Relaxed structures: InAlSb2

In InAlSb2, every Sb atom was replaced by As or Bi. Each began in the structure of InAlSb2, and the atoms and the lattice relaxed within its symmetry.

InAlAs2 (P-6m2), unstable to distortion according to a learned potential, relaxed in r2SCAN:
{"group": "P-6m2", "cell": {"a": 4.412, "c": 5.927}, "sites": [["Al", "1b", 0, 0, 0.5], ["As", "1a", 0, 0, 0], ["As", "1d", "1/3", "2/3", 0.5], ["In", "1c", "1/3", "2/3", 0]]}

InAlAs2 (Amm2), held on the lattice of InAlSb2, relaxed in r2SCAN:
{"group": "Amm2", "cell": {"a": 5.511, "b": 5.707, "c": 6.903}, "sites": [["Al", "2b", 0.5, 0, 0.3538], ["As", "2a", 0, 0, 0.2596], ["As", "2b", 0.5, 0, 0.7295], ["In", "2a", 0, 0, 0.657]]}
